Relaxed structures: Ge3Sn3N8

Biaxial strain was applied to Ge3Sn3N8 in the (11-20) plane. Positive strain is tensile. Indices refer to the conventional cell of the ordered crystal (R-3m). On the cubic axes of the simpler crystal in which Sn and Ge aren't told apart, (11-20) is of the type {110}. The atoms and the rest of the lattice relaxed, so that the only stress is the imposed one.

Ge3Sn3N8 (R-3m), -2% biaxial strain in the (11-20) plane, relaxed in PBEsol (VASP):
{"group": "C2/m", "cell": {"a": 10.371, "b": 6.192, "c": 5.991, "beta": 125.17}, "sites": [["Ge", "2d", 0, 0.5, 0.5], ["Ge", "4i", 0.1262, 0, 0.8723], ["N", "4i", 0.2395, 0.5, 0.7375], ["N", "4i", 0.2492, 0.5, 0.2567], ["N", "8j", 0.0013, 0.2616, 0.7414], ["Sn", "2b", 0, 0.5, 0], ["Sn", "4f", 0.25, 0.25, 0.5]]}

Ge3Sn3N8 (R-3m), -1% biaxial strain in the (11-20) plane, relaxed in PBEsol (VASP):
{"group": "C2/m", "cell": {"a": 10.477, "b": 6.155, "c": 6.052, "beta": 125.17}, "sites": [["Ge", "2d", 0, 0.5, 0.5], ["Ge", "4i", 0.1269, 0, 0.8725], ["N", "4i", 0.2392, 0.5, 0.7378], ["N", "4i", 0.2481, 0.5, 0.2547], ["N", "8j", 0.0004, 0.2616, 0.74], ["Sn", "2b", 0, 0.5, 0], ["Sn", "4f", 0.25, 0.25, 0.5]]}

Ge3Sn3N8 (R-3m), +1% biaxial strain in the (11-20) plane, relaxed in PBEsol (VASP):
{"group": "C2/m", "cell": {"a": 10.688, "b": 6.091, "c": 6.174, "beta": 125.17}, "sites": [["Ge", "2d", 0, 0.5, 0.5], ["Ge", "4i", 0.128, 0, 0.8724], ["N", "4i", 0.2385, 0.5, 0.7379], ["N", "4i", 0.2462, 0.5, 0.2513], ["N", "8j", 0.0012, 0.2616, 0.2621], ["Sn", "2b", 0, 0.5, 0], ["Sn", "4f", 0.25, 0.25, 0.5]]}

Ge3Sn3N8 (R-3m), +2% biaxial strain in the (11-20) plane, relaxed in PBEsol (VASP):
{"group": "C2/m", "cell": {"a": 10.794, "b": 6.064, "c": 6.235, "beta": 125.17}, "sites": [["Ge", "2d", 0, 0.5, 0.5], ["Ge", "4i", 0.1283, 0, 0.8722], ["N", "4i", 0.2381, 0.5, 0.7375], ["N", "4i", 0.2453, 0.5, 0.2499], ["N", "8j", 0.0018, 0.2616, 0.263], ["Sn", "2b", 0, 0.5, 0], ["Sn", "4f", 0.25, 0.25, 0.5]]}

Ge3Sn3N8 (R-3m), +2% biaxial strain in the (11-20) plane, other dimensions held, relaxed in PBEsol (VASP):
{"group": "C2/m", "cell": {"a": 10.794, "b": 6.122, "c": 6.235, "beta": 125.17}, "sites": [["Ge", "2d", 0, 0.5, 0.5], ["Ge", "4i", 0.1282, 0, 0.8721], ["N", "4i", 0.2382, 0.5, 0.7368], ["N", "4i", 0.2457, 0.5, 0.251], ["N", "8j", 0.0016, 0.262, 0.2625], ["Sn", "2b", 0, 0.5, 0], ["Sn", "4f", 0.25, 0.25, 0.5]]}
